Relaxed structures from a DFT study of interstitial Co in BN (P63/mmc)

They can include metastable forms and reference structures, such as a clean host or a free molecule. Learned potentials proposed many of the starting structures, and made any amorphous part.

A periodic cell (B48CoN48, net moment 1 μB), relaxed in r2SCAN+rVV10 with forces of up to 0.10 eV/Å left:
97
Lattice="3.7508 -6.4965 6.5286 -7.5016 0 6.5286 -5.001 -8.662 0" pbc="T T T"
N -3.763 -7.977 1.424
B -3.786 -9.432 1.505
B -5.017 -7.253 1.537
B -2.514 -7.242 1.549
N -0.028 -1.498 1.524
N -6.258 -7.983 1.572
N -5.007 -5.815 1.601
N -2.507 -5.802 1.598
B -3.757 -5.088 1.619
B -1.257 -5.094 1.638
N -1.257 -3.654 1.636
B -2.507 -2.93 1.643
B -0.011 -2.933 1.602
N -2.512 -1.487 1.629
B -1.265 -0.767 1.571
N -3.757 -3.649 1.664
Co -2.791 -8.69 3.212
B -3.74 -12.263 4.88
N -4.999 -11.545 4.872
N -2.491 -11.546 4.899
B -7.501 -10.102 4.884
B -5.006 -10.107 4.899
B -2.467 -10.091 4.947
N -8.752 -9.382 4.885
N -6.25 -9.379 4.892
B -8.755 -7.937 4.893
B -6.258 -7.932 4.916
B -3.771 -7.926 4.934
N -7.507 -7.214 4.91
B -7.504 -5.77 4.922
B -5.009 -5.767 4.926
B -2.496 -5.77 4.918
B 0.007 -5.769 4.919
N -3.749 -5.054 4.907
N -1.247 -5.051 4.898
N -6.255 -5.044 4.919
N 1.255 -5.046 4.889
B -6.252 -3.603 4.906
B -3.749 -3.609 4.894
B -1.249 -3.606 4.881
N -4.998 -2.885 4.897
N -2.499 -2.884 4.883
B -5.001 -1.442 4.885
N -3.746 -9.382 4.974
N -5.018 -7.203 4.951
N -2.49 -7.223 4.978
N 0.01 -7.21 4.983
B 0.014 -10.103 5.088
B -1.229 -7.947 5.058
N -1.216 -9.384 5.218
N -10.012 -10.146 8.095
N -8.764 -7.989 8.134
B -3.756 -13.758 8.153
N -6.253 -12.317 8.195
N -3.754 -12.315 8.171
B -7.501 -11.597 8.195
B -5.003 -11.594 8.191
B -2.505 -11.59 8.173
N -7.496 -10.157 8.19
N -5.002 -10.15 8.205
N -2.505 -10.148 8.206
B -8.742 -9.44 8.153
B -6.25 -9.43 8.207
B -3.752 -9.426 8.21
B -1.255 -9.425 8.195
N -6.258 -7.985 8.216
N -3.757 -7.982 8.215
N -1.256 -7.981 8.211
B -7.503 -7.261 8.194
B -5.006 -7.262 8.215
B -2.505 -7.262 8.212
B -0.007 -7.26 8.185
N -7.507 -5.821 8.193
N -5.005 -5.818 8.208
N -2.506 -5.819 8.203
N -0.005 -5.817 8.181
B -6.256 -5.098 8.195
B -3.754 -5.096 8.204
B -1.255 -5.098 8.195
N -6.258 -3.653 8.168
N -3.757 -3.651 8.195
B -5.008 -2.938 8.164
B -7.501 -14.434 11.419
N -8.749 -13.711 11.424
N -6.251 -13.712 11.425
N -3.748 -9.378 11.441
B -3.748 -7.936 11.433
N -4.997 -7.214 11.446
N -2.498 -7.215 11.412
B -4.998 -5.771 11.425
B -8.747 -12.267 11.456
B -6.251 -12.269 11.468
N -7.495 -11.547 11.516
N -5 -11.546 11.47
B -4.997 -10.102 11.482
N -6.238 -9.378 11.545
B -6.244 -7.937 11.502

A periodic cell (B100CoN100, charge +1, net moment 2 μB), relaxed in r2SCAN+rVV10:
201
Lattice="12.5026 0 0 6.2513 10.8276 0 0 0 13.0573" pbc="T T T"
Co 0 0 0
N 6.252 0.721 1.635
B 5.005 1.446 1.637
B 7.498 1.445 1.637
N 5.001 2.888 1.63
N 7.503 2.887 1.63
B 3.755 3.612 1.637
B 6.252 3.609 1.63
B 8.749 3.612 1.637
N 3.75 5.054 1.634
N 6.252 5.053 1.63
N 8.754 5.054 1.634
N 11.253 5.054 1.646
N 13.754 5.053 1.646
B 5.001 5.771 1.637
B 7.502 5.77 1.637
B 10.004 5.776 1.641
B 12.504 5.777 1.647
B 15.003 5.776 1.641
N 10.004 7.218 1.646
N 12.503 7.218 1.642
N 15.004 7.218 1.647
B 11.255 7.939 1.647
B 13.752 7.939 1.647
N 11.254 9.384 1.646
N 13.753 9.383 1.646
B 12.503 10.105 1.641
N 1.25 0.721 1.727
N 3.751 0.723 1.652
N 8.753 0.723 1.652
N 11.254 0.721 1.727
B 2.516 1.453 1.673
B 9.988 1.453 1.673
N 2.501 2.887 1.652
N 10.003 2.887 1.652
N 12.503 2.898 1.718
B 11.25 3.617 1.674
B 13.757 3.617 1.675
N 5.002 7.219 1.653
N 7.502 7.218 1.652
B 6.252 7.923 1.674
B 8.757 7.933 1.674
B 16.249 7.934 1.675
N 6.252 9.385 1.727
N 8.762 9.379 1.717
N 16.244 9.379 1.718
B 10.011 10.105 1.674
B 14.995 10.105 1.675
B 12.503 1.471 1.765
B 7.526 10.092 1.765
B 17.481 10.092 1.765
B 1.251 0.723 4.92
B 3.752 0.722 4.91
B 6.252 0.722 4.904
B 8.751 0.722 4.91
B 11.252 0.723 4.92
N 2.5 1.444 4.91
N 5.001 1.444 4.903
N 7.502 1.444 4.903
N 10.002 1.444 4.91
N 12.503 1.444 4.915
B 2.501 2.889 4.91
B 5.001 2.888 4.903
B 7.501 2.888 4.903
B 10.002 2.889 4.91
B 12.503 2.89 4.915
N 3.751 3.609 4.903
N 6.251 3.609 4.9
N 8.752 3.609 4.903
N 11.252 3.609 4.909
N 13.753 3.609 4.909
B 3.751 5.053 4.904
B 6.251 5.053 4.903
B 8.752 5.053 4.904
B 11.252 5.054 4.907
B 13.753 5.054 4.907
N 5.001 5.775 4.903
N 7.502 5.775 4.903
N 10.002 5.775 4.904
N 12.503 5.775 4.904
N 15.003 5.775 4.904
B 5 7.218 4.91
B 7.502 7.218 4.91
B 10.003 7.218 4.907
B 12.503 7.218 4.905
B 15.002 7.218 4.907
N 6.251 7.941 4.91
N 8.752 7.94 4.909
N 11.252 7.94 4.904
N 13.753 7.94 4.904
N 16.253 7.94 4.909
B 6.252 9.383 4.92
B 8.754 9.383 4.915
B 11.253 9.383 4.907
B 13.752 9.383 4.907
B 16.252 9.383 4.915
N 7.502 10.106 4.915
N 10.002 10.106 4.91
N 12.503 10.106 4.904
N 15.003 10.106 4.909
N 17.504 10.106 4.915
N 1.25 0.722 8.142
N 3.751 0.722 8.148
N 8.751 0.722 8.147
N 11.252 0.722 8.142
B 2.502 1.445 8.142
B 5.001 1.444 8.15
B 7.5 1.444 8.15
B 10 1.445 8.142
B 12.502 1.445 8.137
N 2.5 2.888 8.148
N 10.002 2.888 8.147
N 12.502 2.887 8.147
B 3.751 3.61 8.15
B 8.751 3.61 8.15
B 11.251 3.61 8.147
B 13.753 3.61 8.147
B 5.001 5.774 8.15
B 7.501 5.774 8.15
N 5.001 7.218 8.148
N 7.501 7.218 8.148
B 6.251 7.938 8.142
B 8.752 7.939 8.147
B 16.253 7.939 8.147
N 6.251 9.384 8.142
N 8.751 9.384 8.147
N 16.253 9.384 8.147
B 7.502 10.105 8.137
B 10.003 10.106 8.147
B 15.001 10.106 8.147
B 17.502 10.105 8.137
N 6.251 0.722 8.153
N 5.001 2.888 8.153
N 7.501 2.888 8.153
B 6.251 3.609 8.152
N 3.75 5.053 8.153
N 6.251 5.053 8.153
N 8.752 5.053 8.153
N 11.252 5.053 8.154
N 13.753 5.053 8.154
B 10.002 5.775 8.153
B 12.502 5.775 8.154
B 15.003 5.775 8.153
N 10.002 7.219 8.154
N 12.502 7.218 8.157
N 15.003 7.219 8.154
B 11.252 7.94 8.154
B 13.752 7.94 8.154
N 11.252 9.384 8.154
N 13.753 9.384 8.154
B 12.502 10.106 8.153
B 1.272 0.736 11.292
B 11.228 0.735 11.292
N 2.509 1.449 11.339
N 9.992 1.449 11.339
N 12.501 1.443 11.33
N 6.25 7.93 11.339
B 6.251 9.357 11.292
N 7.5 10.107 11.33
N 17.504 10.106 11.329
B 3.758 0.723 11.382
B 6.25 0.723 11.416
B 8.743 0.723 11.382
N 5 1.444 11.411
N 7.5 1.444 11.411
B 2.504 2.894 11.382
B 5.002 2.889 11.41
B 7.499 2.888 11.41
B 9.996 2.895 11.382
B 12.501 2.905 11.383
N 3.75 3.61 11.41
N 6.25 3.609 11.415
N 8.75 3.61 11.411
N 11.252 3.609 11.405
N 13.751 3.609 11.404
B 3.75 5.052 11.416
B 6.25 5.051 11.41
B 8.749 5.053 11.416
B 11.251 5.058 11.42
B 13.753 5.057 11.42
N 4.999 5.774 11.411
N 7.5 5.774 11.411
N 9.999 5.774 11.423
N 12.502 5.774 11.427
N 15.003 5.774 11.423
B 4.996 7.211 11.382
B 7.503 7.211 11.383
B 10.005 7.216 11.42
B 12.501 7.219 11.427
B 14.999 7.216 11.42
N 8.751 7.94 11.405
N 11.251 7.941 11.427
N 13.752 7.94 11.427
N 16.252 7.942 11.405
B 8.766 9.375 11.384
B 11.255 9.383 11.42
B 13.747 9.382 11.42
B 16.237 9.376 11.383
N 10 10.106 11.405
N 12.501 10.107 11.422
N 15.002 10.106 11.405

A periodic cell (B100CoN100, charge -1), relaxed in r2SCAN+rVV10 with forces of up to 0.10 eV/Å left:
201
Lattice="12.5026 0 0 6.2513 10.8276 0 0 0 13.0573" pbc="T T T"
Co 18.13 10.476 0.012
N 3.757 0.722 1.635
B 5.004 1.444 1.635
N 2.505 2.892 1.633
N 5.006 2.89 1.638
N 7.504 2.886 1.635
N 10.002 2.883 1.628
N 12.502 2.888 1.608
B 3.754 3.612 1.635
B 6.255 3.612 1.633
B 8.755 3.607 1.623
B 11.253 3.606 1.611
B 13.751 3.605 1.617
N 13.749 5.049 1.624
N 6.253 5.056 1.639
N 8.751 5.052 1.616
N 11.251 5.051 1.611
B 7.503 5.779 1.626
B 10.001 5.774 1.61
B 12.5 5.771 1.624
N 7.499 7.222 1.636
N 10.002 7.217 1.614
N 12.496 7.214 1.645
B 8.752 7.942 1.617
B 11.25 7.939 1.625
N 8.753 9.382 1.615
N 11.248 9.382 1.627
B 9.999 10.105 1.621
N 1.265 0.73 1.728
N 6.252 0.721 1.651
N 8.749 0.714 1.724
B 2.506 1.446 1.661
B 7.506 1.44 1.665
B 10.001 1.438 1.69
B 12.504 1.439 1.67
N 3.751 5.055 1.654
B 5 5.78 1.669
B 14.997 5.769 1.661
N 4.993 7.22 1.73
N 14.99 7.207 1.723
B 6.246 7.941 1.699
B 13.745 7.935 1.695
N 13.737 9.378 1.72
B 7.499 10.109 1.676
B 12.496 10.103 1.661
N 11.253 0.722 1.792
B 16.234 7.935 1.802
N 6.254 9.384 1.794
B 14.989 10.092 1.798
B 17.454 10.076 1.765
N 16.207 9.357 1.942
B 1.249 0.721 4.911
B 3.75 0.722 4.905
B 6.25 0.722 4.916
B 8.751 0.721 4.933
B 11.252 0.72 4.928
N 2.5 1.444 4.907
N 5 1.444 4.907
N 7.5 1.444 4.921
N 10.001 1.443 4.925
N 12.502 1.443 4.916
B 2.5 2.886 4.904
B 5 2.887 4.906
B 7.501 2.887 4.91
B 10.001 2.886 4.908
B 12.502 2.886 4.904
N 3.75 3.608 4.907
N 6.25 3.609 4.908
N 8.751 3.609 4.905
N 11.252 3.608 4.901
N 13.752 3.608 4.902
B 3.75 5.052 4.916
B 6.25 5.052 4.911
B 8.751 5.052 4.9
B 11.252 5.052 4.897
B 13.752 5.052 4.906
N 5 5.773 4.923
N 7.5 5.774 4.906
N 10.001 5.774 4.896
N 12.502 5.774 4.902
N 15.002 5.774 4.919
B 5 7.218 4.935
B 7.5 7.218 4.91
B 10.001 7.218 4.898
B 12.502 7.218 4.909
B 15.003 7.218 4.934
N 6.25 7.939 4.927
N 8.751 7.94 4.903
N 11.251 7.94 4.903
N 13.752 7.94 4.928
B 6.25 9.384 4.929
B 8.75 9.384 4.905
B 11.251 9.384 4.907
B 13.753 9.384 4.934
B 16.253 9.384 4.949
N 7.501 10.105 4.917
N 10.001 10.106 4.903
N 12.501 10.106 4.919
N 17.502 10.105 4.946
N 16.253 7.939 4.952
N 15.001 10.106 4.952
N 1.25 0.722 8.13
N 3.751 0.722 8.14
N 11.252 0.722 8.15
B 2.499 1.443 8.137
B 12.502 1.443 8.143
N 2.5 2.888 8.139
N 12.502 2.889 8.132
B 11.253 3.609 8.146
B 13.751 3.609 8.142
N 11.252 5.054 8.149
B 8.752 7.941 8.149
N 8.753 9.383 8.135
B 7.5 10.106 8.145
B 10.001 10.105 8.143
N 6.251 0.722 8.163
N 8.752 0.722 8.169
B 5 1.443 8.155
B 7.502 1.443 8.168
B 10.004 1.443 8.163
N 5.001 2.888 8.157
N 7.502 2.888 8.163
N 10.002 2.888 8.153
B 3.75 3.609 8.155
B 6.251 3.61 8.164
B 8.753 3.609 8.161
N 3.75 5.053 8.163
N 6.251 5.053 8.165
N 8.752 5.053 8.156
N 13.752 5.054 8.152
B 5.001 5.776 8.169
B 7.502 5.776 8.162
B 10.002 5.775 8.154
B 12.502 5.775 8.156
B 15.002 5.776 8.165
N 5.001 7.219 8.171
N 7.502 7.219 8.156
N 10.003 7.218 8.15
N 12.502 7.219 8.161
N 15.002 7.219 8.173
B 6.251 7.943 8.165
B 11.252 7.94 8.157
B 13.753 7.94 8.172
B 16.253 7.941 8.178
N 6.251 9.384 8.151
N 11.253 9.383 8.153
N 13.752 9.384 8.173
N 16.253 9.384 8.177
B 12.503 10.105 8.165
B 15.004 10.106 8.177
B 17.505 10.107 8.165
B 1.257 0.727 11.244
N 12.52 1.465 11.212
N 7.527 10.112 11.218
N 2.509 1.45 11.316
B 12.507 2.888 11.306
B 8.752 9.39 11.318
N 17.497 10.103 11.266
B 3.752 0.723 11.365
B 6.248 0.723 11.432
B 8.75 0.733 11.436
N 4.999 1.446 11.413
N 7.491 1.448 11.431
N 9.983 1.458 11.397
B 2.501 2.89 11.363
B 5 2.888 11.419
B 7.498 2.889 11.423
B 9.994 2.885 11.393
N 3.751 3.609 11.412
N 6.247 3.608 11.427
N 8.744 3.613 11.408
N 11.25 3.611 11.371
N 13.757 3.617 11.355
B 11.25 5.049 11.402
B 3.75 5.051 11.432
B 6.249 5.051 11.426
B 8.749 5.053 11.411
B 13.754 5.055 11.408
N 4.998 5.766 11.435
N 7.5 5.768 11.413
N 10.001 5.776 11.413
N 12.501 5.777 11.415
N 15.003 5.776 11.441
B 5.009 7.214 11.44
B 7.495 7.215 11.4
B 9.997 7.221 11.406
B 12.504 7.22 11.435
N 6.254 7.919 11.407
N 8.751 7.939 11.38
N 11.253 7.94 11.418
B 11.252 9.386 11.411
N 10.009 10.108 11.361
N 12.502 10.107 11.442
B 11.26 0.733 11.459
B 15.009 7.221 11.465
N 13.755 7.943 11.463
N 16.257 7.936 11.475
B 6.263 9.388 11.462
B 13.757 9.39 11.464
B 16.256 9.387 11.466
N 15 10.113 11.472

A periodic cell (B100CoN100, net moment 1 μB), relaxed in r2SCAN+rVV10 with forces of up to 0.14 eV/Å left:
201
Lattice="12.5026 0 0 6.2513 10.8276 0 0 0 13.0573" pbc="T T T"
N 6.252 0.721 1.633
N 8.751 0.716 1.644
B 5.004 1.446 1.648
B 7.502 1.442 1.627
B 9.995 1.441 1.63
N 5.003 2.89 1.638
N 7.502 2.886 1.611
N 10.001 2.881 1.611
B 3.753 3.613 1.647
B 6.252 3.61 1.622
B 8.75 3.607 1.607
B 11.25 3.608 1.631
N 8.753 5.05 1.608
N 11.25 5.05 1.614
N 3.753 5.056 1.635
N 6.254 5.054 1.625
N 13.751 5.052 1.634
B 5.003 5.776 1.644
B 7.504 5.774 1.625
B 10.001 5.773 1.613
B 12.5 5.773 1.626
B 15.001 5.771 1.642
N 10.004 7.216 1.625
N 12.5 7.215 1.632
B 11.253 7.939 1.631
N 11.253 9.383 1.641
B 12.502 10.104 1.642
N 3.756 0.725 1.682
N 11.257 0.716 1.692
B 2.51 1.452 1.731
B 12.512 1.455 1.73
N 2.504 2.894 1.678
N 12.502 2.893 1.677
B 13.754 3.612 1.661
N 5.003 7.219 1.684
N 7.506 7.218 1.654
N 14.998 7.211 1.665
B 6.257 7.932 1.705
B 8.757 7.941 1.655
B 13.749 7.936 1.651
B 16.245 7.931 1.71
N 8.761 9.383 1.691
N 13.747 9.379 1.659
B 10.006 10.107 1.67
B 14.996 10.096 1.689
B 17.486 10.073 1.709
N 1.263 0.737 1.813
N 6.266 9.38 1.808
N 16.23 9.365 1.762
B 7.514 10.11 1.759
B 1.251 0.722 4.928
B 3.751 0.722 4.92
B 6.252 0.722 4.909
B 8.752 0.721 4.908
B 11.253 0.721 4.917
N 2.501 1.444 4.927
N 5.001 1.443 4.913
N 7.502 1.443 4.904
N 10.002 1.443 4.906
N 12.503 1.443 4.918
B 2.501 2.887 4.917
B 5.002 2.887 4.909
B 7.502 2.887 4.901
B 10.002 2.887 4.901
B 12.503 2.887 4.91
N 3.751 3.608 4.912
N 6.252 3.609 4.903
N 8.752 3.608 4.897
N 11.252 3.608 4.902
N 13.753 3.608 4.91
B 3.751 5.052 4.91
B 6.252 5.052 4.905
B 8.752 5.052 4.898
B 11.253 5.052 4.899
B 13.753 5.052 4.905
N 5.001 5.774 4.911
N 7.502 5.774 4.904
N 10.002 5.774 4.897
N 12.503 5.774 4.899
N 15.003 5.774 4.908
B 5.001 7.218 4.918
B 7.502 7.218 4.913
B 10.002 7.218 4.904
B 12.503 7.218 4.902
B 15.004 7.218 4.912
N 6.252 7.939 4.92
N 8.752 7.94 4.913
N 11.252 7.94 4.903
N 13.753 7.94 4.907
N 16.254 7.939 4.92
B 6.252 9.384 4.927
B 8.752 9.384 4.921
B 11.253 9.384 4.91
B 13.753 9.384 4.91
B 16.254 9.384 4.921
N 7.502 10.105 4.931
N 10.002 10.105 4.918
N 12.503 10.105 4.908
N 15.003 10.106 4.916
N 17.504 10.105 4.926
N 1.251 0.721 8.133
N 8.752 0.722 8.145
N 11.252 0.722 8.122
B 2.5 1.443 8.144
B 10.003 1.443 8.135
B 12.502 1.444 8.126
N 2.501 2.887 8.146
N 10.003 2.887 8.139
N 12.503 2.888 8.127
B 8.752 3.609 8.149
B 11.253 3.609 8.136
B 13.753 3.609 8.139
N 11.253 5.053 8.145
N 13.753 5.053 8.147
B 5.001 5.774 8.15
B 7.502 5.774 8.15
B 12.503 5.775 8.15
N 5.001 7.218 8.142
N 7.502 7.218 8.144
B 6.252 7.94 8.138
B 8.752 7.94 8.15
B 16.253 7.94 8.144
N 6.252 9.384 8.131
N 8.752 9.384 8.149
N 16.254 9.384 8.14
B 7.501 10.106 8.137
B 15.003 10.106 8.148
B 17.504 10.107 8.129
N 3.751 0.721 8.154
N 6.252 0.722 8.161
B 5.001 1.443 8.159
B 7.502 1.443 8.155
N 5.001 2.887 8.159
N 7.502 2.887 8.156
B 3.751 3.609 8.153
B 6.252 3.609 8.158
N 3.751 5.053 8.153
N 6.252 5.053 8.154
N 8.752 5.053 8.151
B 10.003 5.774 8.151
B 15.003 5.774 8.15
N 10.002 7.218 8.155
N 12.503 7.218 8.157
N 15.003 7.218 8.151
B 11.252 7.94 8.159
B 13.753 7.94 8.155
N 11.253 9.384 8.162
N 13.753 9.384 8.155
B 10.002 10.105 8.156
B 12.503 10.105 8.16
N 12.519 1.465 11.215
N 17.498 10.105 11.243
B 1.256 0.737 11.315
B 11.256 0.74 11.346
B 12.51 2.901 11.312
N 6.252 7.913 11.306
B 6.239 9.352 11.307
B 3.751 0.72 11.426
B 6.252 0.722 11.444
B 8.753 0.73 11.406
N 2.506 1.445 11.378
N 5 1.44 11.444
N 7.498 1.445 11.429
N 9.992 1.457 11.366
B 2.504 2.89 11.394
B 5.001 2.884 11.434
B 7.501 2.888 11.425
B 10.001 2.892 11.384
N 3.752 3.607 11.425
N 6.249 3.606 11.429
N 8.75 3.612 11.413
N 11.255 3.615 11.368
N 13.76 3.616 11.375
B 3.751 5.049 11.422
B 6.25 5.047 11.414
B 8.754 5.052 11.418
B 11.256 5.056 11.407
B 13.757 5.057 11.412
N 4.999 5.767 11.404
N 7.502 5.767 11.408
N 10.004 5.776 11.426
N 12.506 5.779 11.421
N 15.006 5.777 11.43
B 5 7.206 11.36
B 7.501 7.207 11.383
B 10.004 7.218 11.436
B 12.507 7.22 11.441
B 15.005 7.219 11.423
N 8.749 7.938 11.423
N 11.254 7.939 11.449
N 13.757 7.944 11.442
N 16.256 7.939 11.386
B 8.752 9.379 11.435
B 13.753 9.387 11.436
B 16.243 9.38 11.359
N 7.491 10.106 11.369
N 9.997 10.102 11.448
N 15.003 10.11 11.408
B 11.252 9.382 11.453
N 12.501 10.105 11.452
Co 18.422 10.61 13.02

A periodic cell (B100CoN100, charge +2, net moment 1 μB), relaxed in r2SCAN+rVV10:
201
Lattice="12.5026 0 0 6.2513 10.8276 0 0 0 13.0573" pbc="T T T"
Co 0 0 0
N 6.253 0.721 1.634
N 8.752 0.721 1.637
B 5.009 1.446 1.64
B 7.497 1.446 1.633
B 9.979 1.457 1.644
N 5.004 2.887 1.624
N 7.502 2.887 1.619
N 10.002 2.887 1.642
B 3.76 3.612 1.639
B 6.253 3.608 1.617
B 8.746 3.611 1.632
N 3.754 5.053 1.625
N 6.252 5.053 1.599
N 8.751 5.053 1.623
B 5.003 5.768 1.604
B 7.501 5.768 1.603
B 10.001 5.772 1.639
B 15.006 5.772 1.641
N 5.004 7.222 1.578
N 7.501 7.222 1.578
N 10.003 7.216 1.639
N 15.004 7.216 1.637
B 6.253 7.917 1.55
B 8.76 7.931 1.645
B 16.247 7.93 1.642
N 6.254 9.413 1.554
N 13.752 9.382 1.646
B 12.504 10.105 1.645
N 1.25 0.721 1.698
N 3.755 0.721 1.653
N 11.261 0.719 1.663
B 2.527 1.457 1.671
N 2.504 2.888 1.657
N 12.504 2.897 1.734
B 11.248 3.618 1.685
B 13.761 3.618 1.692
N 11.252 5.052 1.655
N 13.756 5.053 1.658
B 12.503 5.774 1.662
N 12.504 7.216 1.65
B 11.255 7.937 1.654
B 13.752 7.937 1.652
N 8.764 9.378 1.708
N 11.256 9.382 1.65
N 16.243 9.377 1.7
B 7.545 10.096 1.74
B 10.018 10.105 1.681
B 14.99 10.104 1.67
B 17.464 10.093 1.728
B 12.507 1.479 1.773
B 1.252 0.723 4.909
B 3.753 0.722 4.909
B 6.252 0.722 4.904
B 8.75 0.722 4.904
B 11.251 0.723 4.906
N 2.501 1.444 4.904
N 5.001 1.444 4.901
N 7.502 1.444 4.898
N 10.002 1.444 4.897
N 12.503 1.444 4.896
B 2.501 2.889 4.912
B 5.002 2.888 4.902
B 7.502 2.888 4.899
B 10.002 2.889 4.907
B 12.503 2.891 4.913
N 3.751 3.609 4.901
N 6.252 3.609 4.892
N 8.752 3.609 4.898
N 11.253 3.609 4.907
N 13.753 3.609 4.91
B 3.751 5.053 4.901
B 6.252 5.053 4.893
B 8.752 5.053 4.9
B 11.253 5.054 4.91
B 13.753 5.054 4.911
N 5.001 5.775 4.889
N 7.502 5.775 4.889
N 10.002 5.775 4.901
N 12.503 5.775 4.907
N 15.003 5.775 4.901
B 5 7.217 4.893
B 7.503 7.217 4.894
B 10.004 7.218 4.904
B 12.503 7.219 4.907
B 15.002 7.218 4.903
N 6.252 7.941 4.882
N 8.752 7.94 4.895
N 11.253 7.94 4.903
N 13.753 7.94 4.902
N 16.253 7.94 4.893
B 6.252 9.382 4.899
B 8.755 9.383 4.903
B 11.254 9.383 4.907
B 13.752 9.383 4.905
B 16.251 9.383 4.9
N 7.502 10.106 4.889
N 10.002 10.105 4.904
N 12.503 10.105 4.902
N 15.003 10.105 4.899
N 17.504 10.106 4.885
B 5.001 5.774 8.147
B 7.501 5.773 8.148
N 5.001 7.218 8.147
B 6.251 7.937 8.145
B 16.252 7.939 8.146
B 15.001 10.106 8.149
B 17.501 10.105 8.148
N 1.25 0.722 8.172
N 3.751 0.722 8.159
N 6.251 0.722 8.155
N 8.751 0.722 8.154
N 11.252 0.722 8.168
B 2.503 1.445 8.158
B 5.002 1.445 8.152
B 7.5 1.445 8.15
B 9.999 1.445 8.154
B 12.502 1.445 8.159
N 2.5 2.888 8.165
N 5.001 2.888 8.156
N 7.501 2.888 8.155
N 10.002 2.888 8.162
N 12.502 2.887 8.175
B 3.752 3.61 8.154
B 6.251 3.609 8.15
B 8.75 3.61 8.153
B 11.251 3.611 8.164
B 13.754 3.611 8.164
N 3.751 5.053 8.156
N 6.251 5.053 8.151
N 8.751 5.053 8.157
N 11.252 5.053 8.169
N 13.753 5.053 8.169
B 10.001 5.774 8.158
B 12.502 5.775 8.165
B 15.003 5.774 8.157
N 7.501 7.218 8.15
N 10.002 7.218 8.16
N 12.502 7.218 8.165
N 15.003 7.218 8.157
B 8.752 7.939 8.15
B 11.252 7.94 8.158
B 13.752 7.94 8.156
N 6.251 9.384 8.161
N 8.751 9.384 8.16
N 11.252 9.384 8.159
N 13.753 9.384 8.156
N 16.253 9.384 8.153
B 7.503 10.105 8.152
B 10.004 10.106 8.154
B 12.502 10.106 8.153
B 1.29 0.735 11.33
B 11.209 0.731 11.318
N 9.989 1.45 11.35
N 6.25 7.931 11.323
B 6.247 9.349 11.285
B 3.764 0.724 11.388
B 6.25 0.723 11.412
B 8.736 0.723 11.377
N 5.002 1.446 11.411
N 7.498 1.446 11.407
N 2.511 1.451 11.357
B 2.507 2.898 11.415
B 5.002 2.891 11.405
B 7.499 2.891 11.403
B 9.994 2.897 11.413
N 3.75 3.612 11.421
N 6.25 3.612 11.407
N 8.751 3.612 11.419
B 3.748 5.056 11.417
B 6.25 5.053 11.396
B 8.753 5.056 11.418
N 4.998 5.775 11.399
N 7.502 5.776 11.402
N 10.003 5.775 11.434
N 15 5.775 11.432
B 4.993 7.21 11.365
B 7.506 7.21 11.373
B 10.008 7.217 11.426
B 12.501 7.22 11.44
B 14.994 7.216 11.419
N 8.752 7.941 11.416
N 11.252 7.941 11.438
N 13.75 7.941 11.433
N 16.249 7.939 11.4
B 8.774 9.371 11.414
B 11.257 9.382 11.424
B 13.745 9.381 11.418
B 16.227 9.37 11.386
N 7.493 10.109 11.395
N 10.002 10.107 11.421
N 12.501 10.107 11.424
N 14.999 10.107 11.404
N 17.504 10.107 11.359
N 12.5 1.415 11.504
B 12.501 2.911 11.508
N 11.253 3.606 11.479
N 13.75 3.606 11.479
B 11.252 5.06 11.454
B 13.751 5.059 11.454
N 12.502 5.775 11.459
